Crystal record: BiSbSSe2 (C2/m)

BiSbSSe2 was built from BiSbSTe2 (C2/m; itself made from Sb2Te3 by substitution) by replacing Te by Se.

Method
We optimised the atoms and lattice with plane-wave r2SCAN+D3(BJ), keeping the symmetry. For comparison we relaxed it with the hybrid HSE06+D3(BJ) and rVV10.

Computing times, on virtual CPUs of a shared Intel Xeon server
Method | k-points | One run
r2SCAN+D3(BJ) | 6×4×6 | 2.2 min on 2 CPUs
rVV10 | 6×4×6 | 1.9 min on 1 CPU
r2SCAN+rVV10 | 6×4×6 | 2.6 min on 4 CPUs
r2SCANh | 4×2×4 | 2.7 min on 2 CPUs
HSE06+D3(BJ) | 4×2×4 | 2 min on 2 CPUs
One run is the wall time to compute the 10-atom cell from scratch, at fixed geometry with those k-points, plus any analysis of its bands, orbitals and charges, which differs between methods. Semilocal runs correct the energies, forces and stresses of HSE06+D3(BJ) for a coarse k-mesh, and a single run's time leaves them out.

Spin-orbit coupling is left out of the properties listed below, though the crystal holds Bi and Sb. The formation energy's elemental references include the S8 molecule. HSE06+D3(BJ): In tests on layered crystals, this functional made a layer's own lattice about 1% too small, and put the layers about 3% too close. The HSE06+D3(BJ) k-mesh is coarse, which can put its gap about 0.05 eV off.

Properties
Band gap (eV): r2SCAN+D3(BJ) gives 0.25, HSE06+D3(BJ) gives 0.18, rVV10 gives 0.00
Formation energy (eV/atom): r2SCAN+D3(BJ) gives −0.365, HSE06+D3(BJ) gives −0.355, rVV10 gives −0.347
Volume per atom (Å³): r2SCAN+D3(BJ) gives 27.11, HSE06+D3(BJ) gives 25.59, rVV10 gives 28.09
Bulk modulus (GPa): rVV10 gives 39
Shear modulus (GPa): rVV10 gives 22

The r2SCAN+D3(BJ) gap is so narrow that the bands may be crossed or inverted. The hybrid r2SCANh in a DFT program disagrees on the band gap, giving 0.57 eV.

Stability
At 0 K, r2SCAN+D3(BJ) finds no imaginary vibration at the zone centre.

Structure
Monoclinic, C2/m (No. 12), with a = 19.279 Å, b = 4.046 Å, c = 7.004 Å, β = 97.0°
S 4i (0.1731, 0, 0.404)
Sb 4i (0.1009, 0, 0.693)
Se 4i (0.3183, 0, 0.120), 2a (0, 0, 0), 2d (0, 1/2, 1/2)
Bi 4i (0.6003, 0, 0.202)